Relaxed structures: In3Ga5Se4S4

One point defect at a time was put into In3Ga5Se4S4: Se vacancy (site 1 of 4); O interstitial. The perfect cell has 32 atoms. Its lattice was held, and the atoms relaxed.

In3Ga5Se4S4 (P1), relaxed in r2SCAN+D3(BJ):
32
Lattice="0 7.5423 0 1.2501 3.7712 -6.4344 -16.4199 -1.8856 0.0364" pbc="T T T"
Ga -13.748 5.674 -6.152
Ga -13.748 9.445 -6.152
Se -1.42 5.675 -5.737
Se -1.42 9.447 -5.737
Se -4.72 3.752 -5.555
Se -4.72 7.524 -5.555
Se -12.89 3.789 -4.819
Se -12.89 7.56 -4.819
In -8.898 3.753 -3.967
In -8.898 7.524 -3.967
Ga -0.543 1.905 -3.473
Ga -0.543 5.676 -3.473
In -6.219 3.752 -3.42
In -6.219 7.523 -3.42
S -10.241 1.867 -3.006
S -10.241 5.638 -3.006
Ga -14.546 0.019 -2.929
Ga -14.546 3.79 -2.929
Se -1.889 3.791 -2.674
Se -1.889 7.562 -2.674
S -5.315 1.867 -2.052
S -5.315 5.638 -2.052
S -13.743 1.905 -1.703
S -13.743 5.676 -1.703
Ga -9.381 1.867 -0.829
Ga -9.381 5.638 -0.829
Ga -6.939 1.867 -0.371
Ga -6.939 5.638 -0.371
In -1.118 0.018 -0.181
In -1.118 3.789 -0.181
S -10.582 -0.019 -0.025
S -10.582 3.752 -0.025

A neutral Se vacancy (site 1 of 4) in In3Ga5Se4S4 (P1), 32-atom cell, relaxed in r2SCAN+D3(BJ):
31
Lattice="0 7.5423 0 1.2501 3.7712 -6.4344 -16.4199 -1.8856 0.0364" pbc="T T T"
Ga -13.907 5.677 -6.17
Ga -13.908 9.424 -6.17
Se -1.366 5.666 -5.806
Se -4.657 3.752 -5.572
Se -4.659 7.546 -5.571
Se -12.984 3.779 -4.871
Se -12.912 7.552 -4.836
In -8.857 3.768 -3.98
In -8.861 7.529 -3.977
Ga -0.541 5.665 -3.537
In -6.171 3.768 -3.442
In -6.174 7.53 -3.441
Ga -0.456 1.894 -3.133
S -10.192 1.88 -3.011
S -10.211 5.646 -3.019
Ga -14.419 0.009 -2.905
Ga -14.563 3.779 -2.947
Se -1.904 3.775 -2.721
Se -1.904 7.556 -2.721
S -5.276 1.877 -2.075
S -5.261 5.649 -2.063
S -13.773 1.92 -1.678
S -13.775 5.639 -1.677
Ga -9.329 1.878 -0.833
Ga -9.343 5.648 -0.845
Ga -6.879 1.878 -0.38
Ga -6.898 5.649 -0.39
In -1.334 4.156 -0.091
In -1.334 7.176 -0.092
S -10.538 -0.007 -0.038
S -10.536 3.762 -0.035

A neutral Se vacancy (site 1 of 4) in In3Ga5Se4S4 (P1), 32-atom cell, relaxed in rVV10:
31
Lattice="0 7.7134 0 1.2794 3.8567 -6.5771 -16.346 -1.9284 0.1263" pbc="T T T"
Ga -13.787 5.805 -6.227
Ga -13.79 9.637 -6.226
Se -1.394 5.795 -5.929
Se -4.539 3.833 -5.649
Se -4.542 7.722 -5.648
Se -12.833 3.864 -4.901
Se -12.751 7.724 -4.868
In -8.832 3.854 -4.025
In -8.837 7.699 -4.023
Ga -0.546 5.793 -3.613
In -6.095 3.856 -3.48
In -6.099 7.698 -3.479
Ga -0.439 1.937 -3.212
S -10.175 1.923 -3.023
S -10.2 5.772 -3.034
Ga -14.271 0.009 -2.885
Ga -14.444 3.864 -2.932
Se -1.933 3.856 -2.785
Se -1.934 7.733 -2.785
S -5.21 1.92 -2.079
S -5.188 5.777 -2.063
S -13.645 1.964 -1.632
S -13.648 5.767 -1.629
Ga -9.322 1.921 -0.791
Ga -9.34 5.777 -0.808
Ga -6.825 1.921 -0.331
Ga -6.85 5.778 -0.344
In -1.376 4.251 -0.096
In -1.378 7.337 -0.097
S -10.56 -0.007 0.012
S -10.559 3.846 0.014

A neutral O interstitial in In3Ga5Se4S4 (P1), 32-atom cell, relaxed in r2SCAN+D3(BJ):
33
Lattice="0 7.5423 0 1.2501 3.7712 -6.4344 -16.4199 -1.8856 0.0364" pbc="T T T"
Ga -13.727 5.657 -6.183
Ga -13.722 9.436 -6.181
Se -1.382 5.663 -5.75
Se -1.39 9.432 -5.747
Se -4.688 3.766 -5.612
Se -4.708 7.538 -5.599
Se -12.861 3.776 -4.857
Se -12.864 7.546 -4.85
In -8.841 3.768 -3.98
In -9.312 7.538 -3.994
Ga -0.493 5.66 -3.495
Ga -0.497 9.435 -3.494
In -6.15 3.767 -3.444
In -5.743 7.538 -3.284
S -10.339 2.008 -2.992
Ga -14.5 3.777 -2.953
S -10.34 5.526 -2.991
Ga -14.506 7.545 -2.944
O -7.689 7.537 -2.813
Se -1.839 3.778 -2.702
Se -1.84 7.546 -2.694
S -5.116 2.003 -1.997
S -5.116 5.53 -1.997
S -13.711 1.89 -1.722
S -13.707 5.662 -1.721
Ga -9.295 1.855 -0.901
Ga -9.295 5.678 -0.901
Ga -6.883 1.859 -0.466
Ga -6.883 5.674 -0.467
In -1.092 0.001 -0.194
In -1.094 3.78 -0.204
S -10.487 -0.004 -0.054
S -10.46 3.766 -0.012

A neutral O interstitial in In3Ga5Se4S4 (P1), 32-atom cell, relaxed in rVV10:
33
Lattice="0 7.7134 0 1.2794 3.8567 -6.5771 -16.346 -1.9284 0.1263" pbc="T T T"
Ga -13.605 5.782 -6.244
Ga -13.6 9.655 -6.242
Se -1.396 5.794 -5.873
Se -1.402 9.647 -5.868
Se -4.569 3.85 -5.69
Se -4.598 7.707 -5.683
Se -12.718 3.863 -4.886
Se -12.732 7.718 -4.88
In -8.804 3.852 -4.028
In -9.275 7.708 -4.042
Ga -0.493 5.788 -3.567
Ga -0.499 9.652 -3.564
In -6.067 3.851 -3.481
In -5.664 7.708 -3.321
S -10.316 2.05 -3.014
S -10.318 5.653 -3.012
Ga -14.382 3.864 -2.924
Ga -14.392 7.718 -2.912
Se -1.879 3.865 -2.767
O -7.639 7.706 -2.816
Se -1.874 7.719 -2.756
S -5.037 2.043 -1.999
S -5.037 5.658 -2
S -13.579 1.934 -1.667
S -13.576 5.792 -1.666
Ga -9.287 1.891 -0.868
Ga -9.287 5.812 -0.867
Ga -6.833 1.892 -0.427
Ga -6.833 5.809 -0.427
In -1.118 0.003 -0.205
In -1.12 3.867 -0.218
S -10.509 -0.006 -0.006
S -10.474 3.85 0.032
